Relaxed structures: La2FeCoSi2

In La2FeCoSi2, one Si atom in 8 was replaced by Ga or Ge. All runs used one cell of 24 atoms, in which the atoms and the lattice relaxed.

Ga substituting for Si in La2FeCoSi2 (P-4m2), 1 in 8, relaxed in PBE:
24
Lattice="8.1251 0 0 0 -8.1204 0 -4.0625 4.0602 -7.3446" pbc="T T T"
Si 2.031 -4.06 -6.193
Si -2.031 0 -6.195
Si 2.031 0 -6.222
Ga -2.031 -4.06 -6.067
La 0.028 -2.003 -5.075
La 4.034 -2.003 -5.075
La 0.028 2.003 -5.075
La 4.034 2.003 -5.075
La 2.031 -4.06 -2.274
La 6.094 -4.06 -2.272
La 6.094 0 -2.282
La 2.031 0 -2.245
Si -0.002 -6.09 -1.148
Si 4.065 -6.09 -1.148
Si -0.002 -2.03 -1.148
Si 4.065 -2.03 -1.148
Fe 2.031 -6.051 -0.023
Fe 6.094 -6.09 -0.007
Co -0.002 -4.06 -0.007
Co 4.064 -4.06 -0.007
Fe 2.031 -2.07 -0.023
Fe 6.094 -2.03 -0.007
Co 4.108 0 -0.021
Co 8.08 0 -0.021

Ge substituting for Si in La2FeCoSi2 (P-4m2), 1 in 8, relaxed in PBE:
24
Lattice="8.0926 0 0 0 -8.0926 0 -4.0463 4.0463 -7.3773" pbc="T T T"
Si 2.023 -4.046 -6.224
Si -2.023 0 -6.227
Si 2.023 0 -6.248
Ge -2.023 -4.046 -6.103
La 0.025 -1.999 -5.097
La 4.021 -1.999 -5.097
La 0.025 1.999 -5.097
La 4.021 1.999 -5.097
La 2.023 -4.046 -2.283
La 6.069 -4.046 -2.287
La 2.023 0 -2.262
La 6.069 0 -2.281
Si -0.001 -6.068 -1.16
Si 4.047 -6.068 -1.16
Si -0.001 -2.024 -1.16
Si 4.047 -2.024 -1.16
Fe 2.023 -6.054 -0.011
Fe 6.069 -6.071 -0.007
Co 0.001 -4.046 -0.008
Co 4.045 -4.046 -0.008
Fe 2.023 -2.038 -0.011
Fe 6.069 -2.022 -0.007
Co 4.065 0 -0.012
Co 8.073 0 -0.012
